Orthorhombic V4Co2Ni3 from first principles

This crystal was built from V4Co5 (I4/mmm) by replacing 60% of the Co by Ni in an ordered pattern.

r2SCAN: meta-GGA DFT (VASP), gave the structure
PBEsol: plane-wave DFT (VASP), relaxed for itself
PET-OMat-S: machine-learned potential, relaxed for itself
N12: plane-wave DFT (VASP), at the r2SCAN geometry

Computing times, on virtual CPUs of a shared Intel Xeon server
Method | k-points | One run
r2SCAN (VASP) | 10×10×10 | not given
r2SCAN (GPAW) | 10×10×10 | 23 min on 8 CPUs
PBEsol (VASP) | 10×10×10 | not given
N12 (VASP) | 10×10×10 | not given
PET-OMat-S | n/a | under 1 s on 1 CPU
One run is the wall time to compute the 9-atom cell from scratch, at fixed geometry with those k-points, plus any analysis of its bands, orbitals and charges, which differs between methods.

The properties listed below are for a state with no moment on Co or Ni. N12 is a nonseparable gradient functional of the Minnesota family, fitted to molecules and solids. The density of states is a broadened average over interpolated bands, and can be 20% or more from the value at the Fermi level itself.

Method | Formation energy (eV/atom) | Volume per atom (Å³) | Bulk modulus (GPa) | Density of states within 0.4 eV of E_F (states/eV per atom)
r2SCAN | −0.066 | 11.46 | n/a | 1.19
PBEsol | −0.142 | 11.29 | n/a | 1.25
PET-OMat-S | −0.141 | 11.69 | 206 | n/a
N12 | n/a | n/a | n/a | 1.30

It has no band gap in r2SCAN, and the states at the Fermi level are mainly V d, Ni d and Co d.

At 0 K, PET-OMat-S finds no imaginary vibration in a supercell of 72 atoms. Its r2SCAN energy of mixing from V4Co5 and V4Ni5 in the I4/mmm structure is +22 meV/atom.

The crystal is orthorhombic (Fmm2). Its primitive cell in POSCAR format:
V4Co2Ni3
1.0
-3.9031 3.9031 1.7207
3.9031 -3.9031 1.7207
3.8387 3.8387 -1.7207
V Co Ni
4 2 3
Direct
0.997 0.3192 0.3162
0.9991 0.6804 0.6795
0.3196 0.0009 0.3205
0.6808 0.003 0.6838
0.0005 0.9995 0
0.3391 0.6609 0
0.3358 0.3376 0.6735
0.6624 0.6642 0.3265
0.6658 0.3342 0